Hexagonal BaCa3Se4 from first principles

The starting structure is a calculated one from the Alexandria database (agm006049440).

HSE06: hybrid DFT (our DFT code), gave the structure
r2SCAN: meta-GGA DFT (our DFT code), relaxed for itself
MACE-MPA-0: machine-learned potential, relaxed for itself
r2SCAN+D4: meta-GGA DFT (VASP), at the HSE06 geometry

Computing times, on virtual CPUs of a shared Intel Xeon server
Method | k-points | One run
HSE06 (our DFT code) | 7×7×1 | 94 s on 6 CPUs
HSE06 (VASP) | 4×4×1 | not given
r2SCAN (our DFT code) | 7×7×1 | 2.2 min on 1 CPU
r2SCAN+D4 (VASP) | 7×7×1 | not given
TASK (GPAW) | 7×7×1 | not given
PBE0 (VASP) | 4×4×1 | not given
MACE-MPA-0 | n/a | under 1 s on 1 CPU
One run is the wall time to compute the 16-atom cell from scratch, at fixed geometry with those k-points, plus any analysis of its bands, orbitals and charges, which differs between methods. Semilocal runs correct the energies, forces and stresses of HSE06 (VASP) for a coarse k-mesh, and a single run's time leaves them out.

data_BaCa3Se4
_symmetry_space_group_name_H-M 'P63/mmc'
_symmetry_Int_Tables_number 194
_cell_length_a 4.294
_cell_length_b 4.294
_cell_length_c 28.523
_cell_angle_alpha 90
_cell_angle_beta 90
_cell_angle_gamma 120
loop_
_atom_site_label
_atom_site_fract_x
_atom_site_fract_y
_atom_site_fract_z
Ca1 0 0 0
Ca2 0.6667 0.3333 0.1184
Se1 0 0 0.1773
Se2 0.3333 0.6667 0.0592
Ba1 0.3333 0.6667 0.25

Ba has 6 Se at 3.23 Å; Ca has 6 Se at 2.99 to 3.00 Å.

Property | Method and value
Band gap (eV) | HSE06 gives 2.74, r2SCAN gives 2.26, r2SCAN+D4 gives 2.27
Formation energy (eV/atom) | HSE06 gives −2.196, r2SCAN gives −2.303, MACE-MPA-0 gives −2.003
Volume per atom (Å³) | HSE06 gives 28.46, r2SCAN gives 28.43, MACE-MPA-0 gives 29.11
Bulk modulus (GPa) | MACE-MPA-0 gives 46
Harmonic-mean electron mass (m_e) | r2SCAN gives 0.535
Harmonic-mean hole mass (m_e) | r2SCAN gives 0.46
Shear modulus (GPa) | MACE-MPA-0 gives 28

In HSE06 the gap is indirect; the valence edge is mainly Se p; the conduction edge is mainly Ca d and Ba d.

At 0 K, PBEsol in our DFT code finds no imaginary vibration at the zone centre.